Sn6S5Se (P2/m)

This crystal was modelled from Pb6S5Se (P2/m; itself made from Ge3SeTe2 by substitution) by replacing Pb by Sn.

The geometry is from r2SCAN (VASP, 500 eV cutoff) under symmetry constraints. Values from PBEsol (GPAW) and the machine-learned potential SevenNet-0 follow a separate relaxation.

Computing times, on virtual CPUs of a shared AMD EPYC server
Method | k-points | One run
r2SCAN (VASP) | 3×6×3 | not given
r2SCAN (GPAW) | 3×6×3 | 17 min on 8 CPUs
PBEsol (GPAW) | 3×6×3 | 5.8 min on 2 CPUs
SevenNet-0 | n/a | under 1 s on 1 CPU
One run is the wall time to compute the 12-atom cell from scratch, at fixed geometry with those k-points, plus any analysis of its bands, orbitals and charges, which differs between methods.

A machine-learned potential finds that this structure, once disturbed, distorts and gains at least 26 meV per atom. The formation energy's elemental references include the S8 molecule.

data_Sn6S5Se
_symmetry_space_group_name_H-M 'P2/m'
_symmetry_Int_Tables_number 10
_cell_length_a 7.153
_cell_length_b 4.139
_cell_length_c 10.122
_cell_angle_alpha 90
_cell_angle_beta 90.08
_cell_angle_gamma 90
loop_
_atom_site_label
_atom_site_fract_x
_atom_site_fract_y
_atom_site_fract_z
S1 0.1667 0.5 0.6664
S2 0.3333 0 0.3378
S3 0.5 0.5 0
Se1 0 0 0
Sn1 0 0 0.5
Sn2 0.1713 0.5 0.1731
Sn3 0.6617 0 0.169
Sn4 0.5 0.5 0.5

At 0 K, SevenNet-0 finds it unstable, with imaginary vibration at the zone centre (down to 97i cm⁻¹).

Method | Formation energy (eV/atom) | Volume per atom (Å³)
r2SCAN | −0.395 | 24.98
PBEsol | −0.456 | 24.01
SevenNet-0 | −0.408 | 25.55

It has no band gap in r2SCAN.